Rb2KTa2NbO9 (P3m1)

This crystal was modelled from KNbO3 (R3m) by replacing 66.7% of the K by Rb in an ordered pattern, then replacing 66.7% of the Nb by Ta in an ordered pattern.

The DFT code relaxed the cell in PBEsol, with the DFT code's soft PAW datasets, plane waves to 420 eV, Gaussian smearing of 0.02 eV. A copy was also relaxed with the hybrid HSE06 and the machine-learned potential MACE-MPA-0.

Computing times, on virtual CPUs of a shared AMD EPYC server
Method | k-points | One run
PBEsol | 5×5×4 | 41 s on 1 CPU
r2SCAN | 5×5×4 | 33 s on 1 CPU
HSE06 | 3×3×3 | 94 s on 1 CPU
MACE-MPA-0 | n/a | under 1 s on 1 CPU
One run is the wall time to compute the 15-atom cell from scratch, at fixed geometry with those k-points, plus any analysis of its bands, orbitals and charges, which differs between methods. Semilocal runs correct the energies, forces and stresses of HSE06 for a coarse k-mesh, and a single run's time leaves them out.

A static permittivity above about 25 can be sensitive to the pseudopotential for Ta. Programs then differ by 10 to 40%, and two that agree can share an error. The HSE06 k-mesh is coarse, which can put its gap about 0.05 eV off.

{"space_group": "P3m1 (No. 156)", "abc_angstrom": [5.687, 5.687, 6.971], "angles": [90, 90, 120], "sites": [["O", "3d", 0.3316, 0.1658, 0.6534], ["O", "3d", 0.5, 0, 0.9843], ["O", "3d", 0.1684, 0.3367, 0.3214], ["Rb", "1a", 0, 0, 0.9965], ["Rb", "1c", 0.6667, 0.3333, 0.3285], ["K", "1b", 0.3333, 0.6667, 0.6626], ["Nb", "1a", 0, 0, 0.5061], ["Ta", "1c", 0.6667, 0.3333, 0.8373], ["Ta", "1b", 0.3333, 0.6667, 0.1712]]}

At 0 K, PBEsol finds no imaginary vibration at the zone centre, though HSE06 finds almost no stiffness against one strain.

Property | PBEsol | HSE06 | MACE-MPA-0
Band gap (eV) | 2.19 | 3.95 | n/a
Formation energy (eV/atom) | −2.639 | −2.621 | −2.681
Volume per atom (Å³) | 13.02 | 13.17 | 13.73
Mean static permittivity | 72.1 | n/a | n/a

In PBEsol the gap is indirect; the valence edge is mainly O p; the conduction edge is mainly Ta d and Nb d. r2SCAN in a DFT program disagrees on the mean static permittivity, giving 44.3.